KCaI3 (R-3)

This crystal was modelled from KCaBr3 (R-3) by replacing Br by I.

How was it computed?
Our DFT code relaxed the cell in HSE06, with our DFT code's soft PAW datasets, plane waves to 420 eV, Gaussian smearing of 0.02 eV, and energies, forces and stresses corrected to twice the k-points along each axis by r2SCAN's change. That geometry also served for the hybrid RS-DDH+SOC (our DFT code). A copy was also relaxed with r2SCAN (our DFT code).

Computing times, on virtual CPUs of a shared AMD EPYC server
Method | k-points | One run
HSE06 (our DFT code) | 2×2×2 | 56 s on 1 CPU
r2SCAN (our DFT code) | 5×5×5 | 99 s on 1 CPU
MS-PBEl (VASP) | 5×5×5 | not given
r2SCAN+rVV10 (our DFT code) | 5×5×5 | 24 s on 2 CPUs
RS-DDH+SOC (our DFT code) | 3×3×3 | 2 min on 8 CPUs
One run is the wall time to compute the 10-atom cell from scratch, at fixed geometry with those k-points, plus any analysis of its bands, orbitals and charges, which differs between methods. One run of RS-DDH+SOC (our DFT code) leaves out the run for its permittivity. Semilocal runs correct the energies, forces and stresses of HSE06 (our DFT code) for a coarse k-mesh, and a single run's time leaves them out.

The formation energy's elemental references include the I2 molecule. RS-DDH is a range-separated dielectric-dependent hybrid on PBE, with a quarter of exact exchange within the Thomas-Fermi range and a share 1/ε∞ beyond it. By the cell's electronic permittivity in r2SCAN, 1/ε∞ is 33.7%. The HSE06 k-mesh is coarse, which can put its gap about 0.05 eV off.

What does the calculation predict?
Property | HSE06 | r2SCAN | RS-DDH+SOC
Band gap (eV) | 5.17 | 4.90 | 6.03
Formation energy (eV/atom) | −1.805 | −1.932 | n/a
Volume per atom (Å³) | 46.11 | 45.34 | n/a
Harmonic-mean electron mass (m_e) | n/a | 0.330 | n/a

In HSE06 the gap is direct.

What has been measured?
A sample of this composition has been made, with a cell that fits Cmcm (quoted by Kang et al., 2016).

What is known of its stability?
At 0 K, HSE06 finds no imaginary vibration at the zone centre.

Where are the atoms?
The crystal is trigonal (R-3). Its primitive cell in JSON:
{"lattice_angstrom": [[4.1184, 2.3778, 7.8475], [-4.1184, 2.3778, 7.8475], [0.0, -4.7556, 7.8475]], "species": ["K", "K", "Ca", "Ca", "I", "I", "I", "I", "I", "I"], "fractional": [[0.8547, 0.8547, 0.8547], [0.1453, 0.1453, 0.1453], [0.662, 0.662, 0.662], [0.338, 0.338, 0.338], [0.4583, 0.7057, 0.067], [0.5417, 0.2943, 0.933], [0.7057, 0.067, 0.4583], [0.2943, 0.933, 0.5417], [0.067, 0.4583, 0.7057], [0.933, 0.5417, 0.2943]]}